Relaxed structures: CuSnSb

In CuSnSb, a fraction x of the Cu atoms was replaced by Ag. Every composition used one cell of 9 atoms with 3 of these sites, and the atoms and the lattice relaxed.

CuSnSb (P3m1), relaxed in r2SCAN+rVV10 (our DFT code):
{"group": "P3m1", "cell": {"a": 4.055, "c": 4.779}, "sites": [["Cu", "1a", 0, 0, 0.0081], ["Sb", "1c", "2/3", "1/3", 0.7779], ["Sn", "1b", "1/3", "2/3", 0.2776]]}

CuSnSb (P3m1), relaxed in rVV10 (our DFT code):
{"group": "P3m1", "cell": {"a": 4.172, "c": 4.934}, "sites": [["Cu", "1a", 0, 0, 0.9957], ["Sb", "1c", "2/3", "1/3", 0.2139], ["Sn", "1b", "1/3", "2/3", 0.7268]]}

CuSnSb (P3m1), relaxed in optB88-vdW (VASP):
{"group": "P3m1", "cell": {"a": 4.118, "c": 4.866}, "sites": [["Cu", "1a", 0, 0, 0.9937], ["Sb", "1c", "2/3", "1/3", 0.2231], ["Sn", "1b", "1/3", "2/3", 0.7196]]}

CuSnSb (P3m1), relaxed in LDA (CP2K):
{"group": "P3m1", "cell": {"a": 3.987, "c": 4.782}, "sites": [["Cu", "1a", 0, 0, 0.0128], ["Sb", "1c", "2/3", "1/3", 0.7689], ["Sn", "1b", "1/3", "2/3", 0.2819]]}

Cu2AgSn3Sb3 (R3), relaxed in rVV10 (our DFT code):
{"group": "R3", "cell": {"a": 7.387, "c": 14.616}, "sites": [["Ag", "3a", 0, 0, 0.9948], ["Cu", "3a", 0, 0, 0.3319], ["Cu", "3a", 0, 0, 0.6683], ["Sb", "9b", 0.001, 0.6514, 0.0744], ["Sn", "9b", 0.0229, 0.3348, 0.2395]]}

Cu2AgSn3Sb3 (R3), relaxed in optB88-vdW (VASP):
{"group": "R3", "cell": {"a": 7.272, "c": 14.492}, "sites": [["Ag", "3a", 0, 0, 0.994], ["Cu", "3a", 0, 0, 0.3321], ["Cu", "3a", 0, 0, 0.6664], ["Sb", "9b", 0.0153, 0.6817, 0.4112], ["Sn", "9b", 0.0001, 0.3555, 0.9035]]}

Cu2AgSn3Sb3 (R3), relaxed in LDA (CP2K):
{"group": "R3", "cell": {"a": 6.997, "c": 14.362}, "sites": [["Ag", "3a", 0, 0, 0.9919], ["Cu", "3a", 0, 0, 0.3312], ["Cu", "3a", 0, 0, 0.6622], ["Sb", "9b", 0.017, 0.6809, 0.4156], ["Sn", "9b", 0.003, 0.3566, 0.9015]]}

CuAg2Sn3Sb3 (R3), relaxed in rVV10 (our DFT code) (doubtful: it relaxed to a cell whose proportions differ from the given one's by over 8%):
{"group": "R3", "cell": {"a": 7.601, "c": 14.255}, "sites": [["Ag", "3a", 0, 0, 0.6634], ["Ag", "3a", 0, 0, 0.9971], ["Cu", "3a", 0, 0, 0.3354], ["Sb", "9b", 0.0011, 0.6843, 0.4101], ["Sn", "9b", 0.0244, 0.3566, 0.9034]]}

AgSnSb (P3m1), relaxed in r2SCAN+rVV10 (our DFT code):
{"group": "P3m1", "cell": {"a": 4.121, "c": 5.089}, "sites": [["Ag", "1a", 0, 0, 0.9827], ["Sb", "1c", "2/3", "1/3", 0.301], ["Sn", "1b", "1/3", "2/3", 0.6527]]}

AgSnSb (P3m1), relaxed in rVV10 (our DFT code):
{"group": "P3m1", "cell": {"a": 4.256, "c": 5.133}, "sites": [["Ag", "1a", 0, 0, 0.0146], ["Sb", "1c", "2/3", "1/3", 0.7044], ["Sn", "1b", "1/3", "2/3", 0.3446]]}

AgSnSb (P3m1), relaxed in optB88-vdW (VASP):
{"group": "P3m1", "cell": {"a": 4.211, "c": 5.081}, "sites": [["Ag", "1a", 0, 0, 0.0153], ["Sb", "1c", "2/3", "1/3", 0.7055], ["Sn", "1b", "1/3", "2/3", 0.3428]]}

AgSnSb (P3m1), relaxed in LDA (CP2K):
{"group": "P3m1", "cell": {"a": 4.083, "c": 4.983}, "sites": [["Ag", "1a", 0, 0, 0.0183], ["Sb", "1c", "2/3", "1/3", 0.7091], ["Sn", "1b", "1/3", "2/3", 0.3363]]}
